Relaxed structures: NbCrN2

In NbCrN2, every Nb atom was replaced by V, Hf or Ta. Each began in the structure of NbCrN2, and the atoms and the lattice relaxed within its symmetry.

VCrN2 (Pmm2), held on the lattice of NbCrN2, spin-polarized, relaxed in PBEsol (Quantum ESPRESSO):
{"group": "Pmm2", "cell": {"a": 2.733, "b": 2.807, "c": 4.839}, "sites": [["Cr", "1d", 0.5, 0.5, 0.502], ["N", "1a", 0, 0, 0.6657], ["N", "1b", 0, 0.5, 0.1661], ["V", "1c", 0.5, 0, 0.9995]]}
